Relaxed structures: LaY2LuO6

Biaxial strain was applied to LaY2LuO6 in the (0001) plane. Positive strain is tensile. Indices refer to the conventional cell of the ordered crystal (P3m1). The atoms and the rest of the lattice relaxed, so that the only stress is the imposed one.

LaY2LuO6 (P3m1), relaxed in r2SCAN (our DFT code):
{"group": "P3m1", "cell": {"a": 3.71, "c": 11.776}, "sites": [["La", "1b", "1/3", "2/3", 0.1214], ["Lu", "1b", "1/3", "2/3", 0.6236], ["O", "1a", 0, 0, 0.5084], ["O", "1a", 0, 0, 0.9882], ["O", "1b", "1/3", "2/3", 0.3372], ["O", "1b", "1/3", "2/3", 0.8142], ["O", "1c", "2/3", "1/3", 0.1885], ["O", "1c", "2/3", "1/3", 0.6704], ["Y", "1c", "2/3", "1/3", 0.3854], ["Y", "1c", "2/3", "1/3", 0.8626]]}

LaY2LuO6 (P3m1), relaxed in LDA (GPAW):
{"group": "P3m1", "cell": {"a": 3.661, "c": 11.47}, "sites": [["La", "1b", "1/3", "2/3", 0.1206], ["Lu", "1b", "1/3", "2/3", 0.6221], ["O", "1a", 0, 0, 0.508], ["O", "1a", 0, 0, 0.9884], ["O", "1b", "1/3", "2/3", 0.3375], ["O", "1b", "1/3", "2/3", 0.8151], ["O", "1c", "2/3", "1/3", 0.1897], ["O", "1c", "2/3", "1/3", 0.6701], ["Y", "1c", "2/3", "1/3", 0.3856], ["Y", "1c", "2/3", "1/3", 0.8629]]}

LaY2LuO6 (P3m1), relaxed in vdW-DF2 (VASP):
{"group": "P3m1", "cell": {"a": 3.777, "c": 12.178}, "sites": [["La", "1b", "1/3", "2/3", 0.1209], ["Lu", "1b", "1/3", "2/3", 0.6242], ["O", "1a", 0, 0, 0.508], ["O", "1a", 0, 0, 0.9891], ["O", "1b", "1/3", "2/3", 0.3366], ["O", "1b", "1/3", "2/3", 0.8153], ["O", "1c", "2/3", "1/3", 0.1878], ["O", "1c", "2/3", "1/3", 0.6722], ["Y", "1c", "2/3", "1/3", 0.3833], ["Y", "1c", "2/3", "1/3", 0.8626]]}

LaY2LuO6 (P3m1), relaxed in WC (SIESTA):
{"group": "P3m1", "cell": {"a": 3.704, "c": 11.645}, "sites": [["La", "1b", "1/3", "2/3", 0.1202], ["Lu", "1b", "1/3", "2/3", 0.6224], ["O", "1a", 0, 0, 0.5083], ["O", "1a", 0, 0, 0.9893], ["O", "1b", "1/3", "2/3", 0.3372], ["O", "1b", "1/3", "2/3", 0.8155], ["O", "1c", "2/3", "1/3", 0.1886], ["O", "1c", "2/3", "1/3", 0.6703], ["Y", "1c", "2/3", "1/3", 0.3849], ["Y", "1c", "2/3", "1/3", 0.8632]]}

LaY2LuO6 (P3m1), -0.5% biaxial strain in the (0001) plane, relaxed in r2SCAN (our DFT code):
{"group": "P3m1", "cell": {"a": 3.691, "c": 11.845}, "sites": [["La", "1b", "1/3", "2/3", 0.1213], ["Lu", "1b", "1/3", "2/3", 0.6238], ["O", "1a", 0, 0, 0.5083], ["O", "1a", 0, 0, 0.988], ["O", "1b", "1/3", "2/3", 0.3367], ["O", "1b", "1/3", "2/3", 0.8139], ["O", "1c", "2/3", "1/3", 0.1888], ["O", "1c", "2/3", "1/3", 0.6709], ["Y", "1c", "2/3", "1/3", 0.3854], ["Y", "1c", "2/3", "1/3", 0.8628]]}

LaY2LuO6 (P3m1), -0.5% biaxial strain in the (0001) plane, relaxed in PBEsol (our DFT code):
{"group": "P3m1", "cell": {"a": 3.673, "c": 11.711}, "sites": [["La", "1b", "1/3", "2/3", 0.1211], ["Lu", "1b", "1/3", "2/3", 0.6233], ["O", "1a", 0, 0, 0.5078], ["O", "1a", 0, 0, 0.989], ["O", "1b", "1/3", "2/3", 0.336], ["O", "1b", "1/3", "2/3", 0.8147], ["O", "1c", "2/3", "1/3", 0.1887], ["O", "1c", "2/3", "1/3", 0.6711], ["Y", "1c", "2/3", "1/3", 0.3849], ["Y", "1c", "2/3", "1/3", 0.8635]]}

LaY2LuO6 (P3m1), -0.5% biaxial strain in the (0001) plane, relaxed in HSE06 (our DFT code):
{"group": "P3m1", "cell": {"a": 3.685, "c": 11.857}, "sites": [["La", "1b", "1/3", "2/3", 0.1214], ["Lu", "1b", "1/3", "2/3", 0.6237], ["O", "1a", 0, 0, 0.5076], ["O", "1a", 0, 0, 0.9891], ["O", "1b", "1/3", "2/3", 0.3362], ["O", "1b", "1/3", "2/3", 0.815], ["O", "1c", "2/3", "1/3", 0.1882], ["O", "1c", "2/3", "1/3", 0.6719], ["Y", "1c", "2/3", "1/3", 0.3839], ["Y", "1c", "2/3", "1/3", 0.863]]}

LaY2LuO6 (P3m1), -1% biaxial strain in the (0001) plane, relaxed in r2SCAN (our DFT code):
{"group": "P3m1", "cell": {"a": 3.673, "c": 11.914}, "sites": [["La", "1b", "1/3", "2/3", 0.1212], ["Lu", "1b", "1/3", "2/3", 0.6239], ["O", "1a", 0, 0, 0.5082], ["O", "1a", 0, 0, 0.9879], ["O", "1b", "1/3", "2/3", 0.3362], ["O", "1b", "1/3", "2/3", 0.8136], ["O", "1c", "2/3", "1/3", 0.1891], ["O", "1c", "2/3", "1/3", 0.6714], ["Y", "1c", "2/3", "1/3", 0.3854], ["Y", "1c", "2/3", "1/3", 0.863]]}

LaY2LuO6 (P3m1), -1% biaxial strain in the (0001) plane, relaxed in PBEsol (our DFT code):
{"group": "P3m1", "cell": {"a": 3.655, "c": 11.781}, "sites": [["La", "1b", "1/3", "2/3", 0.121], ["Lu", "1b", "1/3", "2/3", 0.6235], ["O", "1a", 0, 0, 0.5078], ["O", "1a", 0, 0, 0.9888], ["O", "1b", "1/3", "2/3", 0.3354], ["O", "1b", "1/3", "2/3", 0.8143], ["O", "1c", "2/3", "1/3", 0.1891], ["O", "1c", "2/3", "1/3", 0.6716], ["Y", "1c", "2/3", "1/3", 0.3849], ["Y", "1c", "2/3", "1/3", 0.8636]]}

LaY2LuO6 (P3m1), -1% biaxial strain in the (0001) plane, relaxed in HSE06 (our DFT code):
{"group": "P3m1", "cell": {"a": 3.666, "c": 11.924}, "sites": [["La", "1b", "1/3", "2/3", 0.1213], ["Lu", "1b", "1/3", "2/3", 0.6238], ["O", "1a", 0, 0, 0.5075], ["O", "1a", 0, 0, 0.9889], ["O", "1b", "1/3", "2/3", 0.3357], ["O", "1b", "1/3", "2/3", 0.8147], ["O", "1c", "2/3", "1/3", 0.1885], ["O", "1c", "2/3", "1/3", 0.6724], ["Y", "1c", "2/3", "1/3", 0.384], ["Y", "1c", "2/3", "1/3", 0.8632]]}

LaY2LuO6 (P3m1), -1.5% biaxial strain in the (0001) plane, relaxed in r2SCAN (our DFT code):
{"group": "P3m1", "cell": {"a": 3.654, "c": 11.983}, "sites": [["La", "1b", "1/3", "2/3", 0.1211], ["Lu", "1b", "1/3", "2/3", 0.624], ["O", "1a", 0, 0, 0.5082], ["O", "1a", 0, 0, 0.9876], ["O", "1b", "1/3", "2/3", 0.3358], ["O", "1b", "1/3", "2/3", 0.8133], ["O", "1c", "2/3", "1/3", 0.1894], ["O", "1c", "2/3", "1/3", 0.6718], ["Y", "1c", "2/3", "1/3", 0.3855], ["Y", "1c", "2/3", "1/3", 0.8631]]}

LaY2LuO6 (P3m1), -1.5% biaxial strain in the (0001) plane, relaxed in PBEsol (our DFT code):
{"group": "P3m1", "cell": {"a": 3.636, "c": 11.85}, "sites": [["La", "1b", "1/3", "2/3", 0.1209], ["Lu", "1b", "1/3", "2/3", 0.6236], ["O", "1a", 0, 0, 0.5077], ["O", "1a", 0, 0, 0.9886], ["O", "1b", "1/3", "2/3", 0.335], ["O", "1b", "1/3", "2/3", 0.814], ["O", "1c", "2/3", "1/3", 0.1895], ["O", "1c", "2/3", "1/3", 0.6721], ["Y", "1c", "2/3", "1/3", 0.385], ["Y", "1c", "2/3", "1/3", 0.8638]]}

LaY2LuO6 (P3m1), -1.5% biaxial strain in the (0001) plane, relaxed in LDA (GPAW):
{"group": "P3m1", "cell": {"a": 3.606, "c": 11.681}, "sites": [["La", "1b", "1/3", "2/3", 0.1206], ["Lu", "1b", "1/3", "2/3", 0.6227], ["O", "1a", 0, 0, 0.5077], ["O", "1a", 0, 0, 0.9878], ["O", "1b", "1/3", "2/3", 0.3357], ["O", "1b", "1/3", "2/3", 0.814], ["O", "1c", "2/3", "1/3", 0.191], ["O", "1c", "2/3", "1/3", 0.6719], ["Y", "1c", "2/3", "1/3", 0.3854], ["Y", "1c", "2/3", "1/3", 0.8633]]}

LaY2LuO6 (P3m1), -1.5% biaxial strain in the (0001) plane, relaxed in HSE06 (our DFT code):
{"group": "P3m1", "cell": {"a": 3.648, "c": 11.991}, "sites": [["La", "1b", "1/3", "2/3", 0.1211], ["Lu", "1b", "1/3", "2/3", 0.6239], ["O", "1a", 0, 0, 0.5075], ["O", "1a", 0, 0, 0.9887], ["O", "1b", "1/3", "2/3", 0.3354], ["O", "1b", "1/3", "2/3", 0.8144], ["O", "1c", "2/3", "1/3", 0.1888], ["O", "1c", "2/3", "1/3", 0.6728], ["Y", "1c", "2/3", "1/3", 0.3841], ["Y", "1c", "2/3", "1/3", 0.8633]]}

LaY2LuO6 (P3m1), -1.5% biaxial strain in the (0001) plane, relaxed in WC (SIESTA):
{"group": "P3m1", "cell": {"a": 3.649, "c": 11.849}, "sites": [["La", "1b", "1/3", "2/3", 0.1201], ["Lu", "1b", "1/3", "2/3", 0.6229], ["O", "1a", 0, 0, 0.508], ["O", "1a", 0, 0, 0.9888], ["O", "1b", "1/3", "2/3", 0.3354], ["O", "1b", "1/3", "2/3", 0.8145], ["O", "1c", "2/3", "1/3", 0.1898], ["O", "1c", "2/3", "1/3", 0.672], ["Y", "1c", "2/3", "1/3", 0.3848], ["Y", "1c", "2/3", "1/3", 0.8637]]}

LaY2LuO6 (P3m1), -1.5% biaxial strain in the (0001) plane, other dimensions held, relaxed in r2SCAN (our DFT code):
{"group": "P3m1", "cell": {"a": 3.654, "c": 11.777}, "sites": [["La", "1b", "1/3", "2/3", 0.121], ["Lu", "1b", "1/3", "2/3", 0.6232], ["O", "1a", 0, 0, 0.5081], ["O", "1a", 0, 0, 0.9876], ["O", "1b", "1/3", "2/3", 0.3363], ["O", "1b", "1/3", "2/3", 0.8138], ["O", "1c", "2/3", "1/3", 0.1895], ["O", "1c", "2/3", "1/3", 0.6708], ["Y", "1c", "2/3", "1/3", 0.3862], ["Y", "1c", "2/3", "1/3", 0.8635]]}

LaY2LuO6 (P3m1), -1.5% biaxial strain in the (0001) plane, other dimensions held, relaxed in PBEsol (our DFT code):
{"group": "P3m1", "cell": {"a": 3.636, "c": 11.642}, "sites": [["La", "1b", "1/3", "2/3", 0.1207], ["Lu", "1b", "1/3", "2/3", 0.6228], ["O", "1a", 0, 0, 0.5076], ["O", "1a", 0, 0, 0.9885], ["O", "1b", "1/3", "2/3", 0.3356], ["O", "1b", "1/3", "2/3", 0.8145], ["O", "1c", "2/3", "1/3", 0.1894], ["O", "1c", "2/3", "1/3", 0.671], ["Y", "1c", "2/3", "1/3", 0.3857], ["Y", "1c", "2/3", "1/3", 0.8642]]}

LaY2LuO6 (P3m1), -1.5% biaxial strain in the (0001) plane, other dimensions held, relaxed in HSE06 (our DFT code):
{"group": "P3m1", "cell": {"a": 3.648, "c": 11.79}, "sites": [["La", "1b", "1/3", "2/3", 0.1211], ["Lu", "1b", "1/3", "2/3", 0.6232], ["O", "1a", 0, 0, 0.5073], ["O", "1a", 0, 0, 0.9886], ["O", "1b", "1/3", "2/3", 0.3358], ["O", "1b", "1/3", "2/3", 0.8148], ["O", "1c", "2/3", "1/3", 0.1888], ["O", "1c", "2/3", "1/3", 0.6718], ["Y", "1c", "2/3", "1/3", 0.3848], ["Y", "1c", "2/3", "1/3", 0.8638]]}
